Crystal record: Cs4BiSbO5 (Cm)

Cs4BiSbO5 was modelled from Cs4Sb2O5 (Cm) by replacing 50% of the Sb by Bi in an ordered pattern.

HSE06: hybrid DFT (VASP), gave the structure
r2SCAN: meta-GGA DFT (VASP), relaxed for itself
MACE-MPA-0+D3(BJ): machine-learned potential, relaxed for itself

Computing times, on virtual CPUs of a shared Intel Xeon server
Method | k-points | One run
HSE06 (VASP) | 3×3×2 | 7.3 min on 16 CPUs
r2SCAN (VASP) | 5×5×3 | 5.2 min on 2 CPUs
SCAN+rVV10 (VASP) | 5×5×3 | 4.9 min on 2 CPUs
LAK (VASP) | 5×5×3 | 2.7 min on 6 CPUs
DSH (VASP) | 3×3×2 | 4.4 min on 16 CPUs
MACE-MPA-0+D3(BJ) | n/a | under 1 s on 1 CPU
One run is the wall time to compute the 11-atom cell from scratch, at fixed geometry with those k-points, plus any analysis of its bands, orbitals and charges, which differs between methods. One run of DSH (VASP) leaves out the run for its permittivity. Semilocal runs correct the energies, forces and stresses of HSE06 (VASP) for a coarse k-mesh, and a single run's time leaves them out.

Spin-orbit coupling is left out of the properties listed below, though the crystal holds Bi and Sb. The HSE06 k-mesh is coarse, which can put its gap about 0.05 eV off.

The crystal is monoclinic (Cm). Its primitive cell in fractional coordinates:
a, b, c = 6.48, 6.48, 8.269 Å; α, β, γ = 97.38°, 97.38°, 65.9°
O 0.558 0.558 0.9568
O 0.7861 0.3631 0.2773
O 0.3631 0.7861 0.2773
O 0.1633 0.5989 0.6928
O 0.5989 0.1633 0.6928
Bi 0.367 0.367 0.8464
Sb 0.6498 0.6498 0.1841
Cs 0.9973 0.9973 0.0045
Cs 0.0031 0.0031 0.5036
Cs 0.334 0.334 0.3606
Cs 0.668 0.668 0.6482

Bi has 3 O at 2.01 to 2.14 Å; Sb has 3 O at 1.92 to 1.99 Å.

At 0 K, PBEsol in the program VASP finds a vibration that is very soft or unstable.

Property | Method and value
Band gap (eV) | HSE06 gives 3.81, r2SCAN gives 3.13
Formation energy (eV/atom) | HSE06 gives −1.414, r2SCAN gives −1.582, MACE-MPA-0+D3(BJ) gives −1.599
Volume per atom (Å³) | HSE06 gives 28.48, r2SCAN gives 27.86, MACE-MPA-0+D3(BJ) gives 28.02

In HSE06 the gap is nearly direct; the valence edge is mainly O p. The hybrid DSH in the program VASP disagrees on the band gap, giving 5.15 eV.